Relaxed structures from a DFT study of In on Ba's site in BaTiO3 (P4mm)

They can include metastable forms and reference structures, such as a clean host or a free molecule. Learned potentials proposed many of the starting structures, and made any amorphous part.

A periodic cell (Ba11InO36Ti12, charge +1), relaxed in r2SCAN:
60
Lattice="-3.972 -7.944 -4.1134 3.972 -7.944 4.1134 -7.944 3.972 4.1134" pbc="T T T"
Ti -5.899 -6.028 -2.165
Ti -2.107 -9.841 -2.13
O -7.981 -5.952 -1.971
O -3.965 -5.932 -1.984
O -1.979 -3.954 -2
O -5.958 -7.901 -1.911
O -1.961 -7.924 -1.91
O -3.945 -9.931 -1.825
Ba -0.046 -11.958 -0.039
Ba -3.986 -7.931 0.024
Ba -0.01 -7.931 -0.006
Ba -7.977 -3.979 -0.042
Ba -3.974 -3.968 -0.002
Ba -0.024 -3.976 -0.026
O -1.998 -13.928 0.132
O -1.956 -9.932 0.132
O -1.984 -5.95 0.122
O -5.947 -5.945 0.128
O -10.243 -5.715 0.122
O -5.967 -1.975 0.105
O -1.664 -1.742 0.124
O -6.016 -9.927 0.154
Ti -6.005 -1.996 1.938
Ti -2.005 -9.974 1.967
Ti -5.959 -9.911 1.987
Ti -2.03 -5.989 1.96
O -7.958 -5.934 2.035
Ti -6.045 -5.936 1.957
Ti -9.99 -2.038 1.956
O -3.89 -1.96 2.023
Ti -1.956 -1.95 1.975
O -1.975 -11.894 2.121
O -3.996 -9.953 2.104
O 0.037 -9.924 2.137
O -6.01 -7.977 2.125
O -9.898 -7.944 2.062
O -1.976 -7.935 2.114
O -3.943 -5.959 2.113
O 0.062 -5.985 2.092
O -5.946 -3.961 2.105
O -1.938 -3.916 2.063
O -7.906 -1.98 2.109
O -5.953 0.018 2.127
O -7.934 -10.125 2.314
Ba -3.96 -3.961 4
Ba -3.98 -7.951 4.075
Ba 0.047 -7.967 4.077
Ba 0.006 -3.985 4.109
Ba -3.99 0.012 4.088
O -6.003 -5.968 4.175
O -1.941 -5.957 4.18
O -5.893 -1.996 4.234
O -5.956 -9.969 4.256
Ti -6.009 -6.021 6.005
Ti -1.925 -6.011 6.003
O -3.97 -5.941 6.137
Ti -5.996 -1.952 6.078
O -5.844 -4.005 6.264
O -2.087 -4.005 6.272
In -3.982 -4.224 7.488

A periodic cell (Ba11InO36Ti12, charge -1), relaxed in r2SCAN:
60
Lattice="-3.972 -7.944 -4.1134 3.972 -7.944 4.1134 -7.944 3.972 4.1134" pbc="T T T"
Ti -5.978 -5.971 -2.161
O -1.982 -11.917 -1.989
O -3.968 -9.955 -1.965
O -5.985 -7.935 -1.96
O -1.95 -7.942 -1.956
O -7.931 -5.949 -1.994
O -3.963 -5.922 -1.966
O -1.978 -3.968 -1.991
Ba -3.987 -7.938 -0.034
Ba -0.012 -7.934 -0.012
Ba -7.985 -3.965 -0.014
Ba -3.989 -3.966 -0.008
O -2.017 -13.868 0.125
O -5.956 -9.914 0.133
O -1.986 -9.924 0.132
O -9.904 -5.974 0.119
O -5.965 -5.949 0.141
O -1.986 -5.949 0.132
O -5.958 -1.978 0.121
O -2.013 -2.003 0.126
Ti -9.984 -1.989 1.948
Ti -5.994 -9.933 1.98
Ti -2.018 -9.932 1.977
Ti -5.999 -5.96 1.981
Ti -9.983 -5.915 1.95
Ti -2.015 -5.947 1.976
Ti -5.988 -1.983 1.974
Ti -1.997 -1.96 1.956
O -5.936 -11.907 2.098
O -1.985 -11.903 2.13
O -7.934 -9.912 2.091
O -3.96 -9.92 2.119
O 0.011 -9.927 2.116
O -5.948 -7.935 2.128
O -1.978 -7.936 2.129
O 1.974 -7.943 2.096
O -7.935 -5.954 2.125
O -3.962 -5.955 2.122
O 0.011 -5.952 2.115
O -5.952 -3.963 2.131
O -1.985 -3.969 2.132
O -7.927 -1.977 2.117
O -3.966 -1.982 2.122
O -5.945 0.008 2.122
Ba -7.961 -7.956 4.093
Ba -3.984 -7.938 4.105
Ba 0.007 -7.938 4.096
Ba -3.984 -3.961 4.107
Ba -0.017 -3.964 4.099
Ba -7.96 0.031 4.09
Ba -3.987 0.003 4.105
O -5.932 -9.897 4.232
O -5.961 -5.956 4.235
O -1.975 -5.957 4.238
O -5.966 -1.973 4.235
Ti -2.016 -5.95 6.091
Ti -5.987 -5.942 6.084
Ti -5.984 -1.968 6.083
O -3.955 -5.965 6.202
In -3.996 -3.971 8.058

A periodic cell (Ba11InO36Ti12, atomic moments summing to 0.8 μB), relaxed in r2SCAN:
60
Lattice="-3.972 -7.944 -4.1134 3.972 -7.944 4.1134 -7.944 3.972 4.1134" pbc="T T T"
Ti -5.917 -6.031 -2.184
O -1.965 -11.924 -2.008
O -3.951 -9.95 -1.967
O -5.97 -7.923 -1.966
O -1.945 -7.938 -1.972
O -7.95 -5.941 -2.009
O -3.959 -5.926 -1.979
O -1.966 -3.956 -2.012
Ba -3.981 -7.948 -0.031
Ba -0.015 -7.943 -0.008
Ba -7.959 -3.981 -0.037
Ba -3.985 -3.979 -0.01
Ba -0.025 -3.964 -0.027
O -1.984 -13.898 0.109
O -5.959 -9.931 0.138
O -1.984 -9.926 0.125
O -9.934 -5.955 0.109
O -5.955 -5.958 0.123
O -1.981 -5.957 0.115
O -5.954 -1.98 0.112
O -1.965 -1.973 0.101
Ti -10.018 -5.91 1.934
Ti -9.987 -2.038 1.93
Ti -1.998 -1.989 1.929
Ti -2.019 -9.969 1.962
Ti -5.964 -9.91 1.971
Ti -6.015 -5.958 1.958
Ti -2.033 -5.988 1.955
Ti -5.997 -2.003 1.955
O -1.97 -11.894 2.11
O -3.967 -9.937 2.116
O 0.028 -9.913 2.106
O -5.959 -7.951 2.124
O -1.976 -7.928 2.123
O -7.918 -5.952 2.105
O -3.946 -5.958 2.109
O 0.034 -5.968 2.11
O -5.948 -3.963 2.114
O -1.962 -3.951 2.104
O -7.919 -1.984 2.1
O -3.942 -1.973 2.093
O -5.964 0.016 2.115
O -6.023 -11.911 2.175
O -7.925 -9.985 2.16
O 2.074 -7.936 2.163
Ba -3.968 -3.966 4.04
Ba -7.969 -7.959 4.082
Ba 0.019 -7.954 4.085
Ba -3.972 -7.942 4.09
Ba -0.01 -3.975 4.097
Ba -3.977 -0.002 4.087
O -5.951 -9.924 4.226
O -5.95 -5.95 4.227
O -1.985 -5.948 4.236
O -5.947 -1.987 4.226
Ti -6.001 -6.002 6.073
Ti -1.948 -5.993 6.078
Ti -6.011 -1.949 6.074
O -3.961 -5.893 6.272
In -4.006 -4.01 7.608

A periodic cell (Ba11InO36Ti12, charge +1), relaxed in r2SCAN:
60
Lattice="-3.972 -7.944 -4.1134 3.972 -7.944 4.1134 -7.944 3.972 4.1134" pbc="T T T"
Ti -2.098 -9.853 -2.154
Ti -5.906 -6.045 -2.155
O -1.966 -11.937 -2.013
O -7.983 -5.939 -1.987
O -3.972 -5.933 -1.97
O -1.991 -3.948 -1.98
O -5.975 -7.901 -1.876
O -1.97 -7.929 -1.942
O -3.944 -9.931 -1.848
Ba -0.045 -11.963 -0.032
Ba -3.987 -7.939 0.018
Ba -0.017 -7.94 -0.015
Ba -7.998 -3.984 -0.022
Ba -3.987 -3.977 0
Ba -0.03 -3.959 -0.028
O -1.976 -13.979 0.135
O -1.991 -5.957 0.124
O -10.117 -5.856 0.125
O -5.96 -5.941 0.137
O -5.977 -1.983 0.109
O -1.66 -1.683 0.125
O -6.008 -9.951 0.158
O -1.969 -9.928 0.153
Ti -10.005 -2.04 1.948
Ti -6.02 -1.996 1.95
Ti -2.001 -9.992 1.981
Ti -5.961 -9.908 1.998
Ti -2.034 -6.004 1.962
Ti -6.043 -5.939 1.966
O -1.956 -3.893 2.046
O -3.901 -1.955 2.023
Ti -1.958 -1.949 1.982
O -1.989 -11.898 2.115
O -4.014 -9.966 2.114
O 0.02 -9.925 2.148
O -6.013 -7.983 2.116
O -1.991 -7.922 2.128
O -3.957 -5.954 2.117
O 0.032 -5.971 2.099
O -7.955 -5.947 2.07
O -5.954 -3.959 2.112
O -7.922 -1.978 2.11
O -5.966 0.022 2.106
O -7.966 -10.103 2.287
Ba -3.975 -3.957 4.011
Ba -3.99 -7.95 4.086
Ba 0.026 -7.961 4.081
Ba 0.003 -3.987 4.096
Ba -4.01 0.013 4.098
O -6.003 -5.981 4.179
O -1.966 -5.926 4.21
O -5.92 -1.978 4.221
O -5.97 -9.94 4.253
Ti -6.021 -6.023 6.002
Ti -1.941 -6.007 6.046
Ti -6.019 -1.945 6.065
O -3.993 -5.929 6.17
O -5.901 -3.996 6.218
O -2.135 -4.003 6.35
In -4.081 -4.16 7.45

A periodic cell (Ba11InO36Ti12, charge +1), relaxed in r2SCAN:
60
Lattice="-3.972 -7.944 -4.1134 3.972 -7.944 4.1134 -7.944 3.972 4.1134" pbc="T T T"
Ti -5.914 -6.029 -2.178
O -1.994 -11.885 -2.058
Ti -2.127 -9.858 -2.123
O -7.995 -5.919 -1.996
O -3.978 -5.928 -1.985
O -1.998 -3.953 -2.011
O -5.981 -7.885 -1.928
O -1.971 -7.915 -1.928
O -3.958 -9.909 -1.836
Ba -0.049 -11.94 -0.046
Ba -4.008 -7.924 0.011
Ba -8.01 -3.979 -0.044
Ba -3.989 -3.968 -0.02
O -1.989 -13.912 0.116
O -6.011 -9.925 0.126
O -1.97 -9.921 0.119
O -5.963 -5.931 0.115
O -1.99 -5.946 0.109
O -10.254 -5.726 0.114
O -5.971 -1.97 0.09
O -1.668 -1.752 0.117
Ti -6.054 -5.938 1.945
Ti -10.024 -2.051 1.93
Ti -6.027 -2.004 1.927
Ti -2.045 -9.977 1.965
Ti -6.032 -9.9 1.972
Ti -2.039 -6.002 1.951
O -7.964 -5.934 2.031
O -3.895 -1.962 2.012
Ti -1.976 -1.964 1.984
O -1.976 -11.878 2.107
O -3.99 -9.956 2.091
O 0.053 -9.892 2.129
O -5.985 -7.947 2.109
O -1.987 -7.919 2.106
O 0.06 -5.989 2.086
O -3.946 -5.937 2.101
O -5.953 -3.948 2.09
O -1.943 -3.9 2.054
O -7.919 -1.971 2.081
O -5.942 0.023 2.105
O -7.942 -9.961 2.186
Ba -3.984 -3.959 4.011
Ba -4.003 -7.955 4.064
Ba 0.053 -7.964 4.062
Ba -7.965 -3.959 4.088
Ba -0.008 -3.98 4.088
Ba -7.966 -0.018 4.076
Ba -4.01 0.017 4.082
O -5.995 -9.961 4.226
O -6.006 -5.95 4.171
O -1.953 -5.945 4.172
O -5.921 -1.994 4.218
Ti -6.017 -6.034 6
Ti -1.947 -6.026 5.993
O -3.971 -5.986 6.123
Ti -5.99 -1.951 6.065
O -5.772 -3.973 6.294
O -2.166 -3.981 6.287
In -3.984 -4.325 7.524

A periodic cell (Ba25InO78Ti26, charge +1), relaxed in r2SCAN:
130
Lattice="11.9159 3.972 0 0 11.9159 -4.1134 3.972 0 12.3402" pbc="T T T"
Ti 5.917 9.936 -2.166
Ti 9.916 9.975 -2.165
O 1.98 7.955 -2.057
O 3.966 9.935 -2.07
Ti 1.876 10.019 -2.142
O 9.967 11.934 -2.067
O 8.025 13.911 -2.087
Ti 9.975 13.983 -2.149
O 0.017 5.95 -2.009
O 5.966 7.934 -2.006
O 7.981 9.917 -2.012
O 5.987 11.911 -2.013
O 2.006 11.931 -1.918
O 11.927 13.899 -1.854
Ba 7.958 11.924 -0.054
Ba 3.965 3.968 -0.022
Ba 7.967 3.962 -0.034
Ba 7.952 7.939 -0.041
Ba 11.916 7.91 -0.026
Ba 3.967 7.952 -0.042
Ba 3.981 11.915 -0.034
Ba 11.916 11.908 -0.01
O 1.98 1.935 0.132
O 5.956 1.977 0.095
O 9.948 5.901 0.12
O 1.986 5.958 0.091
O 5.969 5.951 0.088
O 2.005 9.929 0.108
O 5.958 9.927 0.085
O 9.943 9.937 0.09
O 9.919 13.906 0.114
Ti 1.919 1.945 1.939
Ti 5.919 1.985 1.934
Ti 1.997 5.929 1.935
Ti 5.987 5.949 1.926
Ti 9.973 5.901 1.928
Ti 1.986 9.907 1.943
Ti 5.97 9.911 1.927
Ti 9.936 9.894 1.929
Ti 9.933 13.886 1.948
O 4.01 1.978 2.097
O 1.992 3.968 2.092
O 5.975 3.968 2.094
O 3.976 5.952 2.088
O 7.944 5.958 2.092
O 11.922 5.981 2.14
O 1.992 7.945 2.095
O 5.97 7.941 2.083
O 9.937 7.954 2.084
O 3.986 9.93 2.095
O 7.952 9.927 2.078
O 11.924 9.928 2.101
O 5.968 11.922 2.084
O 9.93 11.925 2.102
O 11.918 13.908 2.097
O 9.931 3.998 2.197
Ba 3.979 11.905 4.013
Ba 3.973 3.962 4.064
Ba 7.944 3.973 4.082
Ba 11.913 3.995 4.13
Ba 3.982 7.922 4.052
Ba 7.974 7.921 4.061
Ba 11.917 7.945 4.085
Ba 7.956 11.909 4.065
Ba 11.904 11.889 4.056
O 1.989 2.002 4.242
O 5.985 1.99 4.213
O 5.963 5.964 4.235
O 5.994 9.918 4.186
O 9.919 9.924 4.245
O 13.908 9.933 4.238
O 9.94 13.896 4.248
O 13.881 13.889 4.186
O 9.935 5.975 4.256
Ti 5.969 1.964 6.049
Ti 6.016 9.869 6.012
Ti 13.858 13.84 6.008
Ti 5.967 5.917 6.066
Ti 13.905 5.941 6.068
Ti 9.925 5.953 6.084
Ti 9.969 9.921 6.082
Ti 13.921 9.886 6.072
Ti 9.92 13.887 6.08
O 3.986 1.998 6.204
O 7.938 1.998 6.233
O 5.96 3.988 6.22
O 9.93 3.978 6.234
O 13.91 3.981 6.214
O 3.972 5.97 6.222
O 7.939 5.969 6.229
O 11.928 5.974 6.244
O 5.957 7.969 6.238
O 9.922 7.958 6.241
O 13.904 7.966 6.232
O 3.973 9.945 6.15
O 7.91 9.945 6.245
O 11.908 9.939 6.218
O 9.935 11.922 6.228
O 13.904 11.943 6.24
O 11.948 13.909 6.24
O 5.856 11.878 6.28
In 3.967 11.692 7.461
Ba 3.977 3.974 8.194
Ba 7.942 3.968 8.2
Ba 11.908 3.977 8.194
Ba 7.936 7.948 8.205
Ba 11.911 7.94 8.211
Ba 3.972 7.954 8.182
Ba 7.906 11.902 8.197
Ba 11.914 11.914 8.21
O 5.961 5.945 8.349
O 9.944 9.935 8.334
O 13.907 9.92 8.337
O 5.686 10.136 8.345
O 14.198 14.139 8.34
O 5.928 1.962 8.367
O 13.948 5.944 8.363
O 9.919 5.959 8.354
Ti 5.978 2.012 10.201
Ti 5.919 6.017 10.185
Ti 9.885 5.952 10.196
Ti 13.871 5.981 10.2
O 7.929 1.947 10.333
O 5.92 3.909 10.344
O 9.922 3.96 10.34
O 7.943 5.942 10.339
O 11.951 5.924 10.331
O 13.955 7.903 10.34
O 13.998 3.938 10.374
O 3.976 1.79 10.521

A periodic cell (Ba25InO78Ti26, charge -1), relaxed in r2SCAN:
130
Lattice="11.9159 3.972 0 0 11.9159 -4.1134 3.972 0 12.3402" pbc="T T T"
Ti 5.925 9.934 -2.161
Ti 9.911 9.942 -2.161
Ti 1.934 9.96 -2.188
Ti 9.926 13.926 -2.181
O 1.977 7.942 -2.007
O 5.95 7.946 -2.006
O 3.969 9.929 -2.008
O 7.933 9.933 -2.009
O 11.902 9.932 -2.009
O 2.012 11.915 -1.975
O 5.947 11.918 -2.009
O 9.916 11.915 -2.006
O 7.933 13.903 -2.006
O 11.908 13.87 -1.976
Ba 3.96 3.974 -0.031
Ba 7.952 3.971 -0.032
Ba 11.902 7.922 -0.037
Ba 3.95 7.952 -0.036
Ba 7.928 7.953 -0.032
Ba 3.96 11.919 -0.031
Ba 7.933 11.923 -0.035
Ba 11.903 11.915 -0.029
O 2.002 2.015 0.102
O 5.948 1.987 0.105
O 1.973 5.958 0.108
O 5.95 5.964 0.109
O 9.891 5.987 0.107
O 1.975 9.933 0.123
O 5.944 9.936 0.118
O 9.919 9.93 0.111
O 9.917 13.904 0.121
Ti 1.938 1.961 1.925
Ti 5.935 1.985 1.948
Ti 1.972 5.944 1.949
Ti 9.929 5.935 1.93
Ti 5.95 5.96 1.952
Ti 1.969 9.93 1.956
Ti 5.942 9.932 1.962
Ti 9.917 9.918 1.954
Ti 9.915 13.902 1.955
O 3.972 1.99 2.103
O 1.981 3.977 2.105
O 5.951 3.979 2.104
O 9.887 3.976 2.14
O 3.966 5.962 2.101
O 7.935 5.966 2.106
O 11.914 5.994 2.136
O 1.975 7.944 2.107
O 5.947 7.949 2.107
O 9.917 7.949 2.108
O 3.963 9.934 2.111
O 7.935 9.934 2.107
O 11.907 9.93 2.104
O 5.947 11.92 2.113
O 9.919 11.917 2.108
O 11.905 13.907 2.108
Ba 3.956 3.967 4.075
Ba 7.925 3.972 4.086
Ba 11.903 3.973 4.059
Ba 3.955 7.943 4.08
Ba 7.934 7.944 4.083
Ba 11.902 7.946 4.083
Ba 3.956 11.919 4.089
Ba 7.931 11.917 4.084
Ba 11.903 11.917 4.083
O 1.976 1.988 4.235
O 5.946 1.987 4.231
O 5.945 5.961 4.226
O 9.918 5.96 4.235
O 5.951 9.927 4.22
O 9.92 9.931 4.226
O 13.89 9.93 4.224
O 9.919 13.905 4.226
O 13.886 13.901 4.223
Ti 5.941 1.988 6.075
Ti 5.939 5.969 6.071
Ti 9.914 5.958 6.069
Ti 13.885 5.957 6.069
Ti 5.923 9.941 6.07
Ti 9.904 9.931 6.071
Ti 13.885 9.934 6.068
Ti 9.906 13.903 6.07
Ti 13.884 13.917 6.07
O 3.962 1.989 6.224
O 7.933 1.989 6.223
O 5.944 3.977 6.222
O 9.918 3.975 6.224
O 13.891 3.976 6.226
O 3.961 5.964 6.219
O 7.933 5.96 6.222
O 11.905 5.96 6.222
O 5.949 7.944 6.216
O 9.921 7.946 6.224
O 13.891 7.949 6.221
O 3.97 9.917 6.186
O 7.941 9.93 6.216
O 11.906 9.933 6.219
O 5.967 11.921 6.186
O 9.919 11.918 6.221
O 13.89 11.917 6.216
O 11.908 13.902 6.214
In 3.946 11.916 8.059
Ba 3.958 3.98 8.197
Ba 7.926 3.975 8.204
Ba 11.901 3.975 8.195
Ba 7.929 7.947 8.2
Ba 11.903 7.95 8.199
Ba 3.953 7.974 8.195
Ba 7.902 11.919 8.193
Ba 11.899 11.918 8.198
O 5.95 1.993 8.334
O 5.942 5.966 8.334
O 9.92 5.961 8.341
O 13.885 5.966 8.338
O 5.973 9.905 8.328
O 9.915 9.934 8.335
O 13.89 9.936 8.335
O 13.864 13.88 8.334
Ti 5.924 1.978 10.185
Ti 5.936 5.971 10.18
Ti 9.913 5.961 10.184
Ti 13.887 5.96 10.183
O 3.968 2.004 10.301
O 7.943 1.992 10.328
O 5.95 3.981 10.328
O 9.926 3.978 10.336
O 13.879 3.973 10.305
O 7.939 5.962 10.331
O 11.908 5.963 10.331
O 13.889 7.948 10.33

A periodic cell (Ba25InO78Ti26, atomic moments summing to 0.7 μB), relaxed in r2SCAN:
130
Lattice="11.9159 3.972 0 0 11.9159 -4.1134 3.972 0 12.3402" pbc="T T T"
Ti 5.907 9.926 -2.154
Ti 1.907 9.979 -2.183
Ti 9.897 9.965 -2.159
Ti 9.938 13.943 -2.19
O 1.979 7.925 -2.007
O 5.958 7.927 -1.999
O 3.983 9.92 -2.008
O 7.958 9.912 -2.007
O 11.923 9.914 -2.002
O 2.006 11.909 -1.967
O 5.962 11.904 -2.003
O 9.933 11.896 -2.013
O 7.951 13.893 -2.012
O 11.913 13.866 -1.968
Ba 3.962 3.963 -0.016
Ba 7.953 3.963 -0.031
Ba 3.953 7.943 -0.028
Ba 7.936 7.937 -0.026
Ba 11.908 7.915 -0.032
Ba 3.961 11.905 -0.028
Ba 7.944 11.912 -0.035
Ba 11.902 11.903 -0.016
O 1.982 1.977 0.114
O 5.951 1.976 0.106
O 1.979 5.948 0.107
O 5.952 5.95 0.11
O 9.921 5.954 0.113
O 1.975 9.923 0.124
O 5.955 9.923 0.113
O 9.925 9.921 0.11
O 9.924 13.898 0.132
Ti 1.928 1.933 1.926
Ti 5.934 1.974 1.948
Ti 1.983 5.919 1.949
Ti 9.964 5.898 1.922
Ti 5.972 5.943 1.952
Ti 1.973 9.9 1.955
Ti 5.952 9.911 1.952
Ti 9.923 9.889 1.95
Ti 9.922 13.877 1.959
O 3.978 1.974 2.101
O 1.979 3.971 2.104
O 5.953 3.966 2.107
O 9.901 3.968 2.142
O 3.962 5.955 2.106
O 7.936 5.95 2.101
O 11.912 5.979 2.142
O 1.979 7.947 2.112
O 5.953 7.939 2.108
O 9.926 7.949 2.102
O 3.971 9.927 2.108
O 7.936 9.927 2.109
O 11.908 9.928 2.108
O 5.952 11.916 2.106
O 9.919 11.921 2.114
O 11.911 13.904 2.119
Ba 3.96 3.95 4.07
Ba 7.935 3.958 4.086
Ba 11.903 3.961 4.084
Ba 3.966 7.926 4.078
Ba 7.954 7.92 4.073
Ba 11.905 7.933 4.086
Ba 3.963 11.906 4.052
Ba 7.942 11.902 4.08
Ba 11.905 11.897 4.077
O 1.976 1.981 4.24
O 5.953 1.978 4.23
O 5.949 5.95 4.234
O 9.924 5.95 4.246
O 5.949 9.925 4.229
O 9.922 9.924 4.238
O 13.894 9.922 4.236
O 9.921 13.896 4.24
O 13.9 13.901 4.234
Ti 5.949 1.963 6.067
Ti 5.95 5.92 6.071
Ti 9.923 5.939 6.076
Ti 13.888 5.929 6.07
Ti 5.988 9.883 6.066
Ti 9.946 9.919 6.076
Ti 13.905 9.891 6.073
Ti 9.916 13.892 6.074
Ti 13.865 13.857 6.074
O 3.968 1.989 6.222
O 7.93 1.989 6.229
O 5.947 3.977 6.226
O 9.922 3.979 6.235
O 13.894 3.977 6.226
O 3.962 5.956 6.225
O 7.928 5.964 6.227
O 11.91 5.963 6.231
O 5.937 7.955 6.222
O 9.917 7.953 6.231
O 13.893 7.955 6.228
O 7.921 9.94 6.22
O 11.906 9.935 6.225
O 9.925 11.916 6.229
O 13.907 11.929 6.223
O 11.921 13.908 6.218
O 3.966 9.989 6.274
O 5.886 11.903 6.282
In 3.973 11.908 7.578
Ba 3.962 3.97 8.204
Ba 7.934 3.973 8.198
Ba 11.903 3.968 8.201
Ba 7.931 7.94 8.206
Ba 11.897 7.941 8.206
Ba 3.958 7.962 8.194
Ba 7.91 11.907 8.201
Ba 11.9 11.911 8.211
O 5.946 1.972 8.348
O 13.902 5.947 8.345
O 5.947 5.954 8.346
O 5.951 9.919 8.347
O 9.919 9.925 8.341
O 13.896 9.924 8.337
O 13.89 13.891 8.336
O 9.919 5.952 8.351
Ti 5.975 2.02 10.186
Ti 5.917 6.003 10.189
Ti 9.885 5.953 10.192
Ti 13.855 5.987 10.185
O 7.932 1.961 10.334
O 5.943 3.934 10.336
O 9.919 3.957 10.343
O 7.946 5.941 10.339
O 11.928 5.932 10.334
O 13.915 7.915 10.334
O 3.971 1.906 10.392
O 13.964 3.964 10.394

A periodic cell (Ba11InO36Ti12, charge +1), relaxed in HSE06:
60
Lattice="-3.972 -7.944 -4.1134 3.972 -7.944 4.1134 -7.944 3.972 4.1134" pbc="T T T"
Ti -2.134 -9.828 -2.168
Ti -5.899 -6.051 -2.177
O -7.987 -5.945 -1.965
O -3.964 -5.925 -1.973
O -1.981 -3.95 -1.991
O -5.96 -7.889 -1.897
O -1.959 -7.923 -1.915
O -3.928 -9.921 -1.82
Ba -7.99 -3.982 -0.051
Ba -3.991 -7.927 0.016
Ba -0.015 -7.932 -0.012
Ba -3.986 -3.978 -0.012
O -1.982 -5.954 0.141
O -10.184 -5.783 0.143
O -5.97 -1.975 0.133
O -1.688 -1.767 0.138
O -2.008 -13.919 0.167
O -6.014 -9.932 0.186
O -1.959 -9.931 0.169
O -5.948 -5.944 0.16
Ti -2.046 -6.011 1.943
Ti -6.076 -5.924 1.949
Ti -10.016 -2.042 1.939
Ti -6.037 -1.999 1.926
Ti -1.97 -1.967 1.932
Ti -2.009 -9.995 1.955
Ti -5.958 -9.889 1.972
O -3.864 -1.957 2.023
O -1.977 -11.875 2.131
O -3.997 -9.952 2.115
O 0.044 -9.922 2.144
O -9.892 -7.961 2.077
O -6.003 -7.982 2.128
O -1.974 -7.921 2.122
O -3.916 -5.953 2.124
O 0.081 -5.984 2.091
O -7.933 -5.931 2.052
O -5.935 -3.96 2.112
O -1.926 -3.9 2.061
O -7.89 -1.983 2.121
O -5.944 0.02 2.12
O -7.931 -10.108 2.318
Ba -3.96 -3.962 3.978
Ba -7.991 -7.989 4.061
Ba 0.053 -7.97 4.052
Ba -3.982 -7.942 4.073
Ba 0.002 -3.982 4.081
Ba -7.97 0.001 4.067
Ba -3.997 0.015 4.073
O -6.003 -5.974 4.196
O -1.93 -5.949 4.209
O -5.884 -1.995 4.243
O -5.94 -9.948 4.29
Ti -6.025 -6.039 5.99
Ti -1.912 -6.025 5.998
Ti -6.008 -1.93 6.046
O -3.969 -5.951 6.15
O -5.85 -4.006 6.263
O -2.092 -4.009 6.305
In -4.001 -4.193 7.383

A periodic cell (Ba11InO36Ti12, net moment 1 μB), relaxed in HSE06:
60
Lattice="-3.972 -7.944 -4.1134 3.972 -7.944 4.1134 -7.944 3.972 4.1134" pbc="T T T"
Ti -5.917 -6.042 -2.2
O -1.966 -11.932 -2.002
O -3.941 -9.953 -1.962
O -5.98 -7.913 -1.962
O -1.944 -7.938 -1.961
O -7.955 -5.943 -2.001
O -3.957 -5.919 -1.969
O -1.968 -3.948 -2.008
Ba -3.985 -7.945 -0.051
Ba -7.982 -3.987 -0.049
Ba -3.988 -3.979 -0.029
O -2.005 -13.885 0.145
O -9.914 -5.978 0.144
O -1.983 -5.957 0.143
O -5.955 -1.982 0.141
O -1.998 -1.998 0.132
O -5.953 -9.923 0.17
O -1.985 -9.925 0.153
O -5.958 -5.957 0.156
Ti -2.02 -9.977 1.944
Ti -6.034 -5.957 1.949
Ti -2.047 -5.992 1.938
Ti -10.032 -5.906 1.913
Ti -10 -2.053 1.914
Ti -6.013 -2.008 1.939
Ti -2.009 -1.994 1.908
Ti -5.957 -9.899 1.958
O -1.971 -11.875 2.124
O -3.963 -9.934 2.119
O 0.037 -9.909 2.106
O -5.954 -7.953 2.126
O -1.972 -7.919 2.122
O -7.898 -5.954 2.117
O -3.933 -5.953 2.118
O 0.048 -5.969 2.105
O -5.937 -3.96 2.114
O -1.962 -3.948 2.118
O -7.906 -1.985 2.11
O -3.936 -1.972 2.109
O -5.959 0.023 2.113
O -6.002 -11.907 2.169
O -7.912 -9.984 2.17
O 2.066 -7.936 2.173
Ba -3.975 -3.966 4.032
Ba -7.975 -7.971 4.058
Ba 0.018 -7.958 4.06
Ba -3.974 -7.942 4.08
Ba -7.957 -3.975 4.076
Ba -0.005 -3.98 4.075
Ba -7.974 0.021 4.054
Ba -3.99 -0.003 4.077
O -5.931 -9.908 4.263
O -5.949 -5.954 4.252
O -1.973 -5.95 4.261
O -5.948 -1.984 4.253
Ti -6.01 -6.02 6.053
Ti -1.939 -6.004 6.059
Ti -6.023 -1.933 6.054
O -3.953 -5.896 6.277
In -3.987 -3.996 7.52

A periodic cell (Ba11InO36Ti12, charge -1), relaxed in HSE06:
60
Lattice="-3.972 -7.944 -4.1134 3.972 -7.944 4.1134 -7.944 3.972 4.1134" pbc="T T T"
Ti -6.009 -5.984 -2.169
O -1.969 -11.934 -1.984
O -7.91 -5.944 -1.981
O -1.966 -3.963 -1.985
O -3.942 -9.96 -1.944
O -5.98 -7.93 -1.945
O -1.937 -7.943 -1.942
O -3.94 -5.913 -1.946
Ba -0.036 -11.935 -0.032
Ba -3.999 -7.932 -0.036
Ba -0.028 -7.932 -0.024
Ba -7.996 -3.966 -0.034
Ba -4.002 -3.962 -0.018
O -2.021 -13.867 0.161
O -5.947 -9.912 0.152
O -1.979 -9.929 0.156
O -9.898 -5.983 0.161
O -5.96 -5.946 0.159
O -1.979 -5.946 0.156
O -5.951 -1.978 0.152
O -2.018 -2.01 0.163
Ti -6.029 -9.943 1.946
Ti -10.026 -5.901 1.938
Ti -10.023 -1.987 1.938
Ti -2.033 -1.964 1.946
Ti -2.047 -9.941 1.955
Ti -6.036 -5.967 1.962
Ti -2.045 -5.949 1.957
Ti -6.023 -1.985 1.957
O -5.917 -11.902 2.081
O -1.973 -11.892 2.139
O -7.903 -9.906 2.081
O -3.929 -9.916 2.126
O 0.043 -9.929 2.119
O 1.987 -7.954 2.084
O -5.938 -7.928 2.128
O -1.959 -7.934 2.131
O -7.901 -5.957 2.134
O -3.926 -5.952 2.132
O 0.043 -5.957 2.118
O -5.941 -3.959 2.137
O -1.966 -3.973 2.141
O -7.894 -1.974 2.129
O -3.933 -1.983 2.14
O -5.932 0.014 2.125
Ba -3.99 -7.941 4.081
Ba 0 -7.943 4.077
Ba -3.995 -3.963 4.08
Ba -0.022 -3.969 4.09
Ba -7.978 0.041 4.073
Ba -4 0.01 4.082
O -5.962 -5.963 4.247
O -5.925 -9.887 4.271
O -1.962 -5.961 4.253
O -5.964 -1.969 4.252
Ti -2.043 -5.958 6.053
Ti -6.017 -5.944 6.051
Ti -6.021 -1.951 6.054
O -3.925 -5.973 6.185
In -4.035 -3.963 8.037
